Crystal record: CaCoPtO6 (P312)

CaCoPtO6 was modelled from BaIrPtO6 (P312) by replacing Ba by Ca, then replacing Ir by Co.

Method
The DFT code relaxed the cell in r2SCAN, with the DFT code's soft PAW datasets, plane waves to 500 eV, Gaussian smearing of 0.1 eV. A copy was also relaxed with the hybrid HSE06 and PBEsol.

Computing times, on virtual CPUs of a shared AMD EPYC server
Method | k-points | One run
r2SCAN | 7×7×7 | 84 s on 1 CPU
PBEsol | 7×7×7 | 83 s on 1 CPU
r2SCAN+rVV10 | 7×7×7 | 50 s on 1 CPU
HSE06 | 7×7×7 | 68 s on 8 CPUs
One run is the wall time to compute the 9-atom cell from scratch, at fixed geometry with those k-points, plus any analysis of its bands, orbitals and charges, which differs between methods.

HSE06 tends to make a metal's bands too wide and its moments too large, so a GGA is often nearer to measurement. The density of states is a broadened average over interpolated bands, and can be 20% or more from the value at the Fermi level itself. Bulk CaCoPtO6 was computed with parallel spins. At its relaxed geometry under PBEsol, the lower of two antiparallel starts ends within 15 meV per magnetic atom, so the true order is left open. A review of the runs doubts the band gap, density of states and formation energy from HSE06, as the run may have ended in a false, metastable or unconverged electronic or spin state.

Structure
data_CaCoPtO6
_symmetry_space_group_name_H-M 'P312'
_symmetry_Int_Tables_number 149
_cell_length_a 5.01
_cell_length_b 5.01
_cell_length_c 4.982
_cell_angle_alpha 90
_cell_angle_beta 90
_cell_angle_gamma 120
loop_
_atom_site_label
_atom_site_fract_x
_atom_site_fract_y
_atom_site_fract_z
O1 0.6381 0.0162 0.2915
Ca1 0 0 0
Co1 0.6667 0.3333 0.5
Pt1 0.3333 0.6667 0.5

Stability
At 0 K, r2SCAN finds no imaginary vibration at the zone centre, though HSE06 finds it unstable, with imaginary vibration at the zone centre (down to 1502i cm⁻¹).

Properties
Formation energy (eV/atom): r2SCAN gives −1.288, HSE06 gives −1.007, PBEsol gives −1.226
Spin moment per atom (μB): r2SCAN gives 0.33, HSE06 gives 0.33, PBEsol gives 0.31
Volume per atom (Å³): r2SCAN gives 12.03, HSE06 gives 12.08, PBEsol gives 11.93
Bulk modulus (GPa): PBEsol gives 112
Density of states at E_F (states/eV per atom): r2SCAN gives 0.42, HSE06 gives 0.11, PBEsol gives 0.55
Shear modulus (GPa): PBEsol gives 49

It has no band gap in r2SCAN, and the states at the Fermi level are mainly O p and Co d. It has none in HSE06 either.